Monoclinic K2Bi2Cr2O7 from first principles

The starting structure is that of K2Sb2Al2O7 (P-3m1), with Al replaced by Cr, and Sb replaced by Bi.

VASP relaxed the atoms and the lattice in PBE+U, with PBE PAW potentials (O, K_sv, Cr_pv, Bi), a 520 eV cutoff, Gaussian smearing of 0.05 eV, U = 3.7 eV on Cr d and 4×3×2 k-points along the computed cell's own vectors. r2SCAN was run once at that geometry, with no U, from the same starting spins. Its potential for Cr has the 3p shell in the core. The spins are collinear and spin–orbit coupling is left out, so no moment has an orbital part. An atom's moment is the part within a sphere round it, so the atoms' moments needn't add up to the cell's. In a test, such moments on V to Ni lay typically 0.2 to 0.4 μB from measured ordered moments. In a test, a search of spin orders like the one below ended with antiparallel spins for three in four known antiferromagnets, and with parallel ones for seven in eight ferromagnets.

Computing times, on virtual CPUs of a shared Intel Xeon server
Method | k-points | Work | Runs | Total CPU time
PBE+U (VASP) | 4×3×2 | 1 cell of 26 atoms, relaxed | 16 | 10 h
r2SCAN (VASP) | 4×3×2 | 1 cell of 26 atoms, fixed geometry | 1 | 69 min
A total includes any relaxation, mostly from another method's geometry, and further runs for band edges, spin states, other properties or references, whose cells and meshes can differ.

A machine-learned potential finds that the relaxed structure, once disturbed, distorts and gains about 40 meV per atom or more. The PBE+U formation energy is against the pure elements, each relaxed by the same method but with no U on Cr. It includes the fitted corrections of Wang et al. (2021) that the Materials Project uses: −0.687 eV for each O and −1.999 eV for each Cr. In a test on known compounds, such values lay typically 0.05 eV per atom from measured enthalpies, and over 0.18 in one case of ten. It doesn't show whether the crystal is stable against other compounds.

The crystal is monoclinic (C2/m). Its 26-atom cell in extended XYZ format, in Å:
26
Lattice="-6.3747 0 0 0 -0.0694 -8.2829 0 -10.1386 -0.0863" pbc="T T T"
O -3.187 -6.94 -5.824
O 0 -8.338 -2.588
O -1.47 -5.753 -2.44
O -4.658 -9.524 -5.973
O 0 0 0
O -1.717 -9.524 -5.973
O -4.904 -5.753 -2.44
O 0 -1.87 -5.781
O -3.187 -3.268 -2.545
O -4.658 -0.684 -2.396
O -1.47 -4.455 -5.93
O -3.187 -5.069 -0.043
O -4.904 -4.455 -5.93
O -1.717 -0.684 -2.396
K 0 -6.738 -4.883
K -3.187 -8.539 -3.529
K -3.187 -1.669 -4.84
K 0 -3.47 -3.486
Cr 0 -0.087 -6.427
Cr 0 -10.121 -1.943
Cr -3.187 -5.156 -6.47
Cr -3.187 -5.052 -1.9
Bi 0 -6.688 -1.289
Bi -3.187 -8.59 -7.124
Bi -3.187 -1.618 -1.245
Bi 0 -3.52 -7.081

Spin moments in μB, in the same order of atoms:
PBE+U: 0.02 0.02 0.00 0.00 0.00 0.00 0.00 −0.02 −0.02 0.00 0.00 0.00 0.00 0.00 0.00 0.00 0.00 0.00 2.80 −2.80 −2.80 2.80 0.03 0.03 −0.03 −0.03
r2SCAN: 0.00 0.00 0.01 0.01 0.00 0.01 0.01 0.00 0.00 −0.01 −0.01 0.00 −0.01 −0.01 0.00 0.00 0.00 0.00 2.67 −2.67 −2.67 2.67 0.04 0.04 −0.04 −0.04

Property | Method and value
Net spin moment of the 26-atom cell | PBE+U gives 0.00 μB, r2SCAN gives 0.00 μB
Formation energy | PBE+U gives −1.766 eV/atom
Volume | PBE+U gives 20.59 Å³ per atom

In PBE+U the state given has antiparallel spins that cancel, and a gap at the computed k-points. Its spins started with sizes of 4 μB on Cr. The cell was doubled to hold this order. The crystal was first relaxed from a start with parallel spins, and two other patterns of signs were then tried at that geometry. The lower lay 75 meV per atom of Cr below the first state, so it was relaxed in its turn and is the one given. The first had parallel spins, with a net moment of 12.00 μB for this cell. An order that wasn't tried may lie lower. The relaxation kept the symmetry of the atoms and their starting spins. Any distortions of under 0.02 Å were then averaged out. The crystal started in the space group P-3m1 and ended in C2/m. That change may belong to this one state at 0 K, and need not be seen in a sample.